Relaxed structures: Mg4SnSb

One point defect at a time was put into Mg4SnSb: Sb-on-Sn antisite; Sb vacancy; C interstitial. The perfect cell has 48 atoms. Its lattice was held, and the atoms relaxed.

Mg4SnSb (P4/mmm), relaxed in r2SCAN:
{"group": "P4/mmm", "cell": {"a": 4.785, "c": 6.872}, "sites": [["Mg", "4i", 0, 0.5, 0.2407], ["Sb", "1d", 0.5, 0.5, 0.5], ["Sn", "1a", 0, 0, 0]]}

A neutral Sb-on-Sn antisite in Mg4SnSb (P4/mmm), 48-atom cell, relaxed in r2SCAN:
{"group": "I4/mmm", "cell": {"a": 13.534, "c": 13.745}, "sites": [["Mg", "16m", 0.1252, 0.1252, 0.3795], ["Mg", "16m", 0.127, 0.127, 0.1229], ["Mg", "32o", 0.1245, 0.3749, 0.3795], ["Sb", "2a", 0, 0, 0], ["Sb", "16n", 0, 0.2496, 0.2496], ["Sn", "2b", 0, 0, 0.5], ["Sn", "4c", 0, 0.5, 0], ["Sn", "8h", 0.2496, 0.2496, 0]]}

A neutral Sb-on-Sn antisite in Mg4SnSb (P4/mmm), 48-atom cell, relaxed in PBEsol:
{"group": "I4/mmm", "cell": {"a": 13.529, "c": 13.651}, "sites": [["Mg", "16m", 0.1252, 0.1252, 0.3791], ["Mg", "16m", 0.127, 0.127, 0.1232], ["Mg", "32o", 0.1246, 0.3749, 0.379], ["Sb", "2a", 0, 0, 0], ["Sb", "16n", 0, 0.2496, 0.2496], ["Sn", "2b", 0, 0, 0.5], ["Sn", "4c", 0, 0.5, 0], ["Sn", "8h", 0.2497, 0.2497, 0]]}

A neutral Sb vacancy in Mg4SnSb (P4/mmm), 48-atom cell, relaxed in r2SCAN:
{"group": "I4/mmm", "cell": {"a": 13.534, "c": 13.745}, "sites": [["Mg", "16m", 0.1096, 0.1096, 0.1102], ["Mg", "16m", 0.1245, 0.1245, 0.3675], ["Mg", "32o", 0.1249, 0.3738, 0.3696], ["Sb", "2b", 0, 0, 0.5], ["Sb", "4c", 0, 0.5, 0], ["Sb", "8h", 0.2465, 0.2465, 0.5], ["Sn", "16n", 0, 0.2494, 0.2481]]}

A neutral Sb vacancy in Mg4SnSb (P4/mmm), 48-atom cell, relaxed in PBEsol:
{"group": "I4/mmm", "cell": {"a": 13.529, "c": 13.651}, "sites": [["Mg", "16m", 0.1105, 0.1105, 0.111], ["Mg", "16m", 0.1247, 0.1247, 0.3681], ["Mg", "32o", 0.1245, 0.3737, 0.3701], ["Sb", "2b", 0, 0, 0.5], ["Sb", "4c", 0, 0.5, 0], ["Sb", "8h", 0.2472, 0.2472, 0.5], ["Sn", "16n", 0, 0.2489, 0.2474]]}

A neutral C interstitial in Mg4SnSb (P4/mmm), 48-atom cell, relaxed in r2SCAN:
{"group": "Imm2", "cell": {"a": 13.534, "b": 13.745, "c": 13.534}, "sites": [["C", "2a", 0, 0, 0.8561], ["Mg", "8e", 0.1103, 0.112, 0.8795], ["Mg", "8e", 0.1213, 0.3639, 0.8746], ["Mg", "8e", 0.1215, 0.3681, 0.6281], ["Mg", "8e", 0.1264, 0.3734, 0.1255], ["Mg", "8e", 0.1266, 0.1334, 0.3669], ["Mg", "8e", 0.1283, 0.1342, 0.1294], ["Mg", "8e", 0.1292, 0.3756, 0.3748], ["Mg", "8e", 0.1299, 0.1329, 0.6082], ["Sb", "2a", 0, 0, 0.2481], ["Sb", "2a", 0, 0, 0.6937], ["Sb", "2b", 0, 0.5, 0.2496], ["Sb", "2b", 0, 0.5, 0.7516], ["Sb", "4c", 0.2446, 0.5, 0.9877], ["Sb", "4c", 0.2455, 0.5, 0.511], ["Sn", "4d", 0, 0.2518, 0.0072], ["Sn", "4d", 0, 0.2555, 0.4905], ["Sn", "8e", 0.2418, 0.24, 0.7525]]}

A neutral C interstitial in Mg4SnSb (P4/mmm), 48-atom cell, relaxed in PBEsol:
{"group": "Imm2", "cell": {"a": 13.529, "b": 13.651, "c": 13.529}, "sites": [["C", "2a", 0, 0, 0.8548], ["Mg", "8e", 0.1107, 0.1127, 0.8787], ["Mg", "8e", 0.1216, 0.3643, 0.8749], ["Mg", "8e", 0.122, 0.3687, 0.6281], ["Mg", "8e", 0.126, 0.3741, 0.1258], ["Mg", "8e", 0.1265, 0.1326, 0.3671], ["Mg", "8e", 0.1287, 0.1338, 0.1292], ["Mg", "8e", 0.129, 0.3763, 0.3751], ["Mg", "8e", 0.1306, 0.1334, 0.6079], ["Sb", "2a", 0, 0, 0.2479], ["Sb", "2a", 0, 0, 0.6933], ["Sb", "2b", 0, 0.5, 0.25], ["Sb", "2b", 0, 0.5, 0.7519], ["Sb", "4c", 0.2448, 0.5, 0.988], ["Sb", "4c", 0.2462, 0.5, 0.5107], ["Sn", "4d", 0, 0.2516, 0.0072], ["Sn", "4d", 0, 0.2557, 0.4907], ["Sn", "8e", 0.2421, 0.24, 0.7529]]}
